Tetragonal Ti2Ni3Al from first principles

This crystal was built from Ti2Ru3Al (P4/mmm) by replacing Ru by Ni.

How was it computed?
PBEsol: plane-wave DFT (our DFT code), gave the structure
HSE06: hybrid DFT (our DFT code), relaxed for itself
PET-OMat-S: machine-learned potential, relaxed for itself

Computing times, on virtual CPUs of a shared Intel Xeon server
Method | k-points | One run
PBEsol (our DFT code) | 11×11×4 | 35 s on 1 CPU
r2SCAN (our DFT code) | 11×11×4 | 46 s on 1 CPU
MS-PBEl (VASP) | 11×11×4 | not given
HSE06 (our DFT code) | 9×9×3 | 2 min on 2 CPUs
HISS (our DFT code) | 9×9×3 | 1.8 min on 2 CPUs
RPA@PBEsol (VASP) | n/a | not given
PET-OMat-S | n/a | under 1 s on 1 CPU
One run is the wall time to compute the 6-atom cell from scratch, at fixed geometry with those k-points, plus any analysis of its bands, orbitals and charges, which differs between methods. The RPA's time for a cell covers about twenty starts of its program, on the primitive cell and several k-meshes, which count as one run.

A machine-learned potential finds that this structure, once disturbed, distorts and gains at least 6 meV per atom. The properties listed below are for a state with no moment on Ni. HSE06 tends to make a metal's bands too wide and its moments too large, so a GGA is often nearer to measurement. The density of states is a broadened average over interpolated bands, and can be 20% or more from the value at the Fermi level itself.

Where are the atoms?
The crystal is tetragonal (P4/mmm). Its primitive cell in POSCAR format:
Ti2Ni3Al
1.0
-2.904 0 0
0 -2.904 0
0 0 9.0207
Al Ti Ni
1 2 3
Direct
0 0 0.5
0 0 0.1714
0 0 0.8286
0.5 0.5 0
0.5 0.5 0.34
0.5 0.5 0.66

What is known of its stability?
At 0 K, PBEsol finds almost no stiffness against one strain, though PBEsol in the program VASP finds no imaginary vibration at the zone centre. The RPA's numerical error is about 5 meV per atom in a crystal with a clear gap and 15 in one without (40 in a magnetic metal), or at times three times that, so it doesn't resolve smaller differences. Its formation energies count from magnetic elements whose own energies can be 0.1 to 0.2 eV per atom off. In RPA@PBEsol (VASP), at the PBEsol geometry and so with some strain energy, this crystal's formation energy from the elements is −0.434 eV/atom.

What does the calculation predict?
Formation energy (eV/atom): PBEsol gives −0.479, HSE06 gives −0.441, PET-OMat-S gives −0.462
Volume per atom (Å³): PBEsol gives 12.68, HSE06 gives 12.89, PET-OMat-S gives 13.11
Bulk modulus (GPa): HSE06 gives 168, PET-OMat-S gives 152
Density of states at E_F (states/eV per atom): PBEsol gives 1.07, HSE06 gives 0.59
Shear modulus (GPa): HSE06 gives 66, PET-OMat-S gives 29
Highest phonon at Γ (cm⁻¹): PBEsol gives 319, HSE06 gives 308, PET-OMat-S gives 310

It has no band gap in PBEsol, and the states at the Fermi level are mainly Ti d and Ni d. It has none in HSE06 or HISS either.